Rb2BaSn2Te4 (C2/m)

This crystal was derived from Cs2BaSn2Te4 (C2/m) by replacing Cs by Rb.

Method
HSE06: hybrid DFT (our DFT code), gave the structure
r2SCAN: meta-GGA DFT (our DFT code), relaxed for itself
r2SCAN+SOC: meta-GGA DFT (our DFT code), relaxed for itself
MACE-MPA-0: machine-learned potential, relaxed for itself

Computing times, on virtual CPUs of a shared AMD EPYC server
Method | k-points | One run
HSE06 (our DFT code) | 4×2×4 | 57 s on 2 CPUs
r2SCAN (our DFT code) | 6×3×6 | 99 s on 1 CPU
MS1 (VASP) | 6×3×6 | not given
r2SCAN+SOC (our DFT code) | 6×3×6 | 67 s on 4 CPUs
DD-RSH-CAM (our DFT code) | 3×2×3 | 73 s on 2 CPUs
MACE-MPA-0 | n/a | under 1 s on 1 CPU
One run is the wall time to compute the 9-atom cell from scratch, at fixed geometry with those k-points, plus any analysis of its bands, orbitals and charges, which differs between methods. One run of DD-RSH-CAM (our DFT code) leaves out the run for its permittivity. Semilocal runs correct the energies, forces and stresses of HSE06 (our DFT code) for a coarse k-mesh, and a single run's time leaves them out.

The HSE06 k-mesh is coarse, which can put its gap about 0.05 eV off.

Structure
data_Rb2BaSn2Te4
_symmetry_space_group_name_H-M 'C2/m'
_symmetry_Int_Tables_number 12
_cell_length_a 19.401
_cell_length_b 4.539
_cell_length_c 9.486
_cell_angle_alpha 90
_cell_angle_beta 118.13
_cell_angle_gamma 90
loop_
_atom_site_label
_atom_site_fract_x
_atom_site_fract_y
_atom_site_fract_z
Sn1 0.7019 0 0.0499
Te1 0.1974 0 0.2539
Te2 0.4506 0 0.2176
Rb1 0.1179 0 0.5467
Ba1 0 0 0

Properties
Property | HSE06 | r2SCAN | r2SCAN+SOC | MACE-MPA-0
Band gap (eV) | 1.06 | 0.88 | 0.82 | n/a
Formation energy (eV/atom) | −0.991 | −1.048 | −1.041 | −0.917
Volume per atom (Å³) | 40.92 | 40.62 | 40.62 | 41.83
Bulk modulus (GPa) | n/a | n/a | n/a | 14
Harmonic-mean electron mass (m_e) | n/a | 0.256 | 0.248 | n/a
Shear modulus (GPa) | n/a | n/a | n/a | 6
Debye temperature from elasticity (K) | n/a | n/a | n/a | 113
Highest TO phonon at Γ (cm⁻¹) | 163 | 160 | n/a | 157

Stability
At 0 K, HSE06 finds no imaginary vibration at the zone centre.